Relaxed structures: Co2Pd

The amount of Au in Co2Pd was varied, by putting it in place of one Pd atom in cells of 24 and 12 atoms. In each cell the atoms and the lattice relaxed.

Co2Pd (P-6m2), spin-polarized, relaxed in PBEsol (VASP):
{"group": "P-6m2", "cell": {"a": 2.595, "c": 12.332}, "sites": [["Co", "1a", 0, 0, 0], ["Co", "1d", "1/3", "2/3", 0.5], ["Co", "2h", "1/3", "2/3", 0.1539], ["Pd", "2g", 0, 0, 0.3274]]}

Au substituting for Pd in Co2Pd (P-6m2), 12.5% Au, spin-polarized, relaxed in PBEsol (VASP):
{"group": "P3m1", "cell": {"a": 5.207, "c": 12.379}, "sites": [["Au", "1a", 0, 0, 0.6725], ["Co", "1a", 0, 0, 0.0008], ["Co", "1c", "2/3", "1/3", 0.1541], ["Co", "1c", "2/3", "1/3", 0.4988], ["Co", "1c", "2/3", "1/3", 0.8472], ["Co", "3d", 0.1666, 0.3332, 0.1539], ["Co", "3d", 0.1678, 0.3355, 0.8485], ["Co", "3d", 0.169, 0.3381, 0.4976], ["Co", "3d", 0.5002, 0.0003, 0.0007], ["Pd", "1a", 0, 0, 0.3271], ["Pd", "3d", 0.5001, 0.0001, 0.3263], ["Pd", "3d", 0.5001, 0.0003, 0.6727]]}

Au substituting for Pd in Co2Pd (P-6m2), 25% Au, spin-polarized, relaxed in PBEsol (VASP):
12
Lattice="2.6148 0 0 -1.3074 2.2645 0 0 0 24.7921" pbc="T T T"
Co 0 1.51 1.841
Pd 0 0 3.969
Co 0 1.51 6.065
Au 0 0 8.339
Co 0 1.51 10.62
Co 0 0 12.485
Co 0 1.51 14.377
Pd 0 0 16.502
Co 0 1.51 18.617
Pd 0 0 20.731
Co 0 1.51 22.858
Co 0 0 24.745
